Crystal record: Si3P4 (P-43m)

Si3P4 was modelled from Si3As4 (P-43m) by replacing As by P.

We optimised the atoms and lattice with plane-wave r2SCAN in VASP, keeping the symmetry. We then ran G0W0@PBE (VASP) on the result. For comparison we relaxed it with PBEsol (VASP) and the machine-learned potential PET-OMat-S.

Computing times, on virtual CPUs of a shared Intel Xeon server
Method | k-points | One run
r2SCAN (VASP) | 7×7×7 | 50 s on 1 CPU
PBEsol (VASP) | 7×7×7 | 17 s on 1 CPU
SCAN (VASP) | 7×7×7 | 72 s on 1 CPU
HSE06+D3(BJ) (VASP) | 4×4×4 | 98 s on 2 CPUs
G0W0@PBE (VASP) | 3×3×3 | 4.5 min on 6 CPUs
PET-OMat-S | n/a | under 1 s on 1 CPU
One run is the wall time to compute the 7-atom cell from scratch, at fixed geometry with those k-points, plus any analysis of its bands, orbitals and charges, which differs between methods.

The G0W0@PBE k-mesh misses a band edge, which was reached by a step of 0.39 eV along the r2SCAN bands. The formation energy's elemental references include orthorhombic P.

Property | Method and value
Band gap (eV) | r2SCAN gives 0.63, G0W0@PBE gives 0.92, PBEsol gives 0.17
Formation energy (eV/atom) | r2SCAN gives −0.139, PBEsol gives −0.132, PET-OMat-S gives −0.118
Volume per atom (Å³) | r2SCAN gives 18.69, PBEsol gives 18.20, PET-OMat-S gives 18.80
Bulk modulus (GPa) | r2SCAN gives 79, PBEsol gives 74, PET-OMat-S gives 71
Harmonic-mean electron mass (m_e) | r2SCAN gives 0.384
Harmonic-mean hole mass (m_e) | r2SCAN gives 0.31

In r2SCAN the gap is indirect; the valence edge is mainly P p; the conduction edge is mainly Si s and P p.

The measured lattice constant a is 5.04 Å (Nikiforova et al., 2023; on nanostructures), while r2SCAN gives 5.076 Å.

At 0 K, PBEsol finds no imaginary vibration at the zone centre.

data_Si3P4
_symmetry_space_group_name_H-M 'P-43m'
_symmetry_Int_Tables_number 215
_cell_length_a 5.076
_cell_length_b 5.076
_cell_length_c 5.076
_cell_angle_alpha 90
_cell_angle_beta 90
_cell_angle_gamma 90
loop_
_atom_site_label
_atom_site_fract_x
_atom_site_fract_y
_atom_site_fract_z
Si1 0 0 0.5
P1 0.2724 0.2724 0.2724

Si has 4 P at 2.27 Å.